Relaxed structures: BaIrPtGa2

Films of BaIrPtGa2 with (100) faces were cut to different thicknesses. Each has the bulk's composition, and bare surfaces. Indices refer to the conventional cell of the ordered crystal (P4/nmm). The in-plane lattice was held at the bulk's, and all atoms relaxed.

BaIrPtGa2 (P4/nmm), relaxed in PBEsol:
{"group": "P4/nmm", "origin": 2, "cell": {"a": 4.374, "c": 10.45}, "sites": [["Ba", "2c", 0.25, 0.25, 0.7603], ["Ga", "2b", 0.25, 0.75, 0.5], ["Ga", "2c", 0.25, 0.25, 0.1176], ["Ir", "2a", 0.25, 0.75, 0], ["Pt", "2c", 0.25, 0.25, 0.3721]]}

BaIrPtGa2 (P4/nmm), relaxed in r2SCAN+SOC:
{"group": "P4/nmm", "origin": 2, "cell": {"a": 4.41, "c": 10.543}, "sites": [["Ba", "2c", 0.25, 0.25, 0.7587], ["Ga", "2b", 0.25, 0.75, 0.5], ["Ga", "2c", 0.25, 0.25, 0.1148], ["Ir", "2a", 0.25, 0.75, 0], ["Pt", "2c", 0.25, 0.25, 0.3745]]}

The (100) surface of BaIrPtGa2 (P4/nmm), 4.4 Å film, relaxed in r2SCAN:
10
Lattice="4.4141 0 0 0 10.5434 0 0 0 15.1868" pbc="T T F"
Ba 2.207 2.402 6.217
Ga 2.207 9.094 6.359
Ga 0 5.615 6.597
Pt 2.207 6.675 6.797
Ir 0 10.321 6.988
Ir 2.207 0.223 8.199
Pt 0 3.868 8.39
Ga 2.207 4.928 8.59
Ga 0 1.449 8.828
Ba 0 8.141 8.97

The (100) surface of BaIrPtGa2 (P4/nmm), 4.4 Å film, relaxed in PBEsol:
10
Lattice="4.3739 0 0 0 10.4499 0 0 0 15.1868" pbc="T T F"
Ba 2.187 2.213 6.164
Ga 2.187 9.105 6.331
Ga 0 5.733 6.68
Ir 0 10.218 6.881
Pt 2.187 6.737 7.029
Pt 0 3.713 8.158
Ir 2.187 0.232 8.306
Ga 2.187 4.717 8.507
Ga 0 1.345 8.856
Ba 0 8.237 9.023

The (100) surface of BaIrPtGa2 (P4/nmm), 4.4 Å film, relaxed in r2SCAN+SOC:
10
Lattice="4.4095 0 0 0 10.5431 0 0 0 15.1868" pbc="T T F"
Ba 2.205 2.428 6.217
Ga 2.205 9.073 6.363
Ga 0 5.613 6.588
Pt 2.205 6.662 6.793
Ir 0 10.328 7
Ir 2.205 0.215 8.187
Pt 0 3.881 8.394
Ga 2.205 4.93 8.599
Ga 0 1.47 8.824
Ba 0 8.115 8.97

The (100) surface of BaIrPtGa2 (P4/nmm), 6.6 Å film, relaxed in r2SCAN:
15
Lattice="4.4141 0 0 0 10.5434 0 0 0 17.3736" pbc="T T F"
Ba 2.207 2.327 6.309
Ga 2.207 9.305 6.398
Ga 0 5.428 6.571
Pt 2.207 6.678 6.557
Ir 0 10.375 6.846
Ir 2.207 0.084 8.687
Ga 0 1.439 8.687
Pt 0 3.972 8.687
Ga 2.207 5.277 8.687
Ba 0 7.983 8.687
Ir 0 10.375 10.528
Ga 0 5.428 10.802
Pt 2.207 6.678 10.816
Ga 2.207 9.305 10.975
Ba 2.207 2.327 11.065

The (100) surface of BaIrPtGa2 (P4/nmm), 6.6 Å film, relaxed in PBEsol:
15
Lattice="4.3739 0 0 0 10.4499 0 0 0 17.3736" pbc="T T F"
Ba 2.187 2.279 6.346
Ga 2.187 9.203 6.392
Ga 0 5.39 6.565
Pt 2.187 6.629 6.555
Ir 0 10.279 6.892
Ir 2.187 0.085 8.687
Ga 0 1.474 8.687
Pt 0 3.956 8.687
Ga 2.187 5.24 8.687
Ba 0 7.896 8.687
Ir 0 10.279 10.482
Ga 0 5.39 10.809
Pt 2.187 6.629 10.819
Ba 2.187 2.279 11.028
Ga 2.187 9.203 10.982

The (100) surface of BaIrPtGa2 (P4/nmm), 6.6 Å film, relaxed in r2SCAN+SOC:
15
Lattice="4.4095 0 0 0 10.5431 0 0 0 17.3736" pbc="T T F"
Ba 2.205 2.342 6.308
Ga 2.205 9.294 6.401
Ga 0 5.427 6.565
Pt 2.205 6.669 6.55
Ir 0 10.372 6.881
Ir 2.205 0.089 8.687
Ga 0 1.474 8.687
Pt 0 3.983 8.687
Ga 2.205 5.275 8.687
Ba 0 7.953 8.687
Ir 0 10.372 10.492
Ga 0 5.427 10.809
Pt 2.205 6.669 10.823
Ga 2.205 9.294 10.972
Ba 2.205 2.342 11.065

The (100) surface of BaIrPtGa2 (P4/nmm), 8.7 Å film, relaxed in r2SCAN:
20
Lattice="4.4141 0 0 0 10.5434 0 0 0 19.5604" pbc="T T F"
Ba 2.207 2.26 6.273
Ga 2.207 9.242 6.416
Ga 0 5.437 6.497
Pt 2.207 6.661 6.632
Ir 0 10.315 6.791
Pt 0 3.932 8.563
Ga 0 1.286 8.682
Ga 2.207 5.246 8.716
Ir 2.207 10.538 8.718
Ba 0 7.969 8.75
Ir 0 0.005 10.842
Ba 2.207 2.574 10.81
Ga 0 5.297 10.845
Ga 2.207 9.258 10.878
Pt 2.207 6.611 10.997
Ir 2.207 0.228 12.77
Pt 0 3.883 12.928
Ga 0 1.301 13.144
Ga 2.207 5.107 13.064
Ba 0 8.283 13.288

The (100) surface of BaIrPtGa2 (P4/nmm), 8.7 Å film, relaxed in PBEsol:
20
Lattice="4.3739 0 0 0 10.4499 0 0 0 19.5604" pbc="T T F"
Ba 2.187 2.226 6.324
Ga 2.187 9.151 6.412
Ga 0 5.385 6.503
Pt 2.187 6.604 6.633
Ir 0 10.243 6.836
Pt 0 3.893 8.573
Ir 2.187 0 8.714
Ga 0 1.314 8.72
Ga 2.187 5.208 8.725
Ba 0 7.897 8.737
Ir 0 0 10.847
Ba 2.187 2.553 10.823
Ga 0 5.241 10.835
Ga 2.187 9.136 10.841
Pt 2.187 6.556 10.988
Ir 2.187 0.207 12.725
Pt 0 3.846 12.927
Ga 0 1.298 13.149
Ga 2.187 5.065 13.057
Ba 0 8.223 13.237

The (100) surface of BaIrPtGa2 (P4/nmm), 8.7 Å film, relaxed in r2SCAN+SOC:
20
Lattice="4.4095 0 0 0 10.5431 0 0 0 19.5604" pbc="T T F"
Ba 2.205 2.288 6.284
Ga 2.205 9.231 6.417
Ga 0 5.434 6.494
Pt 2.205 6.652 6.618
Ir 0 10.315 6.813
Pt 0 3.938 8.566
Ga 0 1.299 8.698
Ga 2.205 5.251 8.71
Ba 0 7.953 8.748
Ir 2.205 10.534 8.704
Ba 2.205 2.59 10.813
Ir 0 0.009 10.856
Ga 0 5.292 10.851
Ga 2.205 9.244 10.863
Pt 2.205 6.606 10.994
Ir 2.205 0.228 12.747
Pt 0 3.891 12.943
Ga 0 1.312 13.143
Ga 2.205 5.109 13.067
Ba 0 8.255 13.276

The (100) surface of BaIrPtGa2 (P4/nmm), 10.9 Å film, relaxed in r2SCAN:
25
Lattice="4.4141 0 0 0 10.5434 0 0 0 21.7472" pbc="T T F"
Ba 2.207 2.317 6.278
Ga 2.207 9.269 6.404
Ga 0 5.468 6.493
Pt 2.207 6.682 6.564
Ir 0 10.357 6.808
Pt 0 3.942 8.587
Ga 2.207 5.228 8.609
Ir 2.207 0.041 8.703
Ga 0 1.327 8.707
Ba 0 8.006 8.715
Ir 0 0.069 10.874
Ba 2.207 2.605 10.874
Ga 0 5.27 10.874
Pt 2.207 6.559 10.874
Ga 2.207 9.379 10.874
Ir 2.207 0.041 13.044
Ga 0 1.327 13.04
Ba 0 8.006 13.033
Ga 2.207 5.228 13.139
Pt 0 3.942 13.16
Ir 0 10.357 14.939
Pt 2.207 6.682 15.184
Ga 0 5.468 15.254
Ga 2.207 9.269 15.344
Ba 2.207 2.317 15.469

The (100) surface of BaIrPtGa2 (P4/nmm), 10.9 Å film, relaxed in PBEsol:
25
Lattice="4.3739 0 0 0 10.4499 0 0 0 21.7472" pbc="T T F"
Ba 2.187 2.275 6.348
Ga 2.187 9.181 6.415
Ga 0 5.419 6.514
Pt 2.187 6.63 6.571
Ir 0 10.282 6.861
Pt 0 3.906 8.603
Ga 2.187 5.203 8.632
Ir 2.187 0.032 8.731
Ba 0 7.934 8.712
Ga 0 1.346 8.753
Ir 0 0.038 10.874
Ba 2.187 2.579 10.874
Ga 0 5.219 10.874
Pt 2.187 6.533 10.874
Ga 2.187 9.225 10.874
Ir 2.187 0.032 13.016
Ga 0 1.346 12.994
Ba 0 7.934 13.035
Pt 0 3.906 13.144
Ga 2.187 5.203 13.115
Ir 0 10.282 14.886
Ga 0 5.419 15.233
Pt 2.187 6.63 15.176
Ga 2.187 9.181 15.332
Ba 2.187 2.275 15.399

The (100) surface of BaIrPtGa2 (P4/nmm), 10.9 Å film, relaxed in r2SCAN+SOC:
25
Lattice="4.4095 0 0 0 10.5431 0 0 0 21.7472" pbc="T T F"
Ba 2.205 2.334 6.286
Ga 2.205 9.26 6.414
Ga 0 5.473 6.492
Pt 2.205 6.678 6.558
Ir 0 10.351 6.837
Pt 0 3.947 8.58
Ga 2.205 5.228 8.608
Ir 2.205 0.04 8.695
Ga 0 1.346 8.716
Ba 0 7.983 8.726
Ir 0 0.072 10.874
Ba 2.205 2.616 10.874
Ga 0 5.256 10.874
Pt 2.205 6.546 10.874
Ga 2.205 9.383 10.874
Ga 0 1.346 13.031
Ba 0 7.983 13.021
Ir 2.205 0.04 13.052
Ga 2.205 5.228 13.139
Pt 0 3.947 13.167
Ir 0 10.351 14.911
Pt 2.205 6.678 15.189
Ga 0 5.473 15.255
Ga 2.205 9.26 15.334
Ba 2.205 2.334 15.461
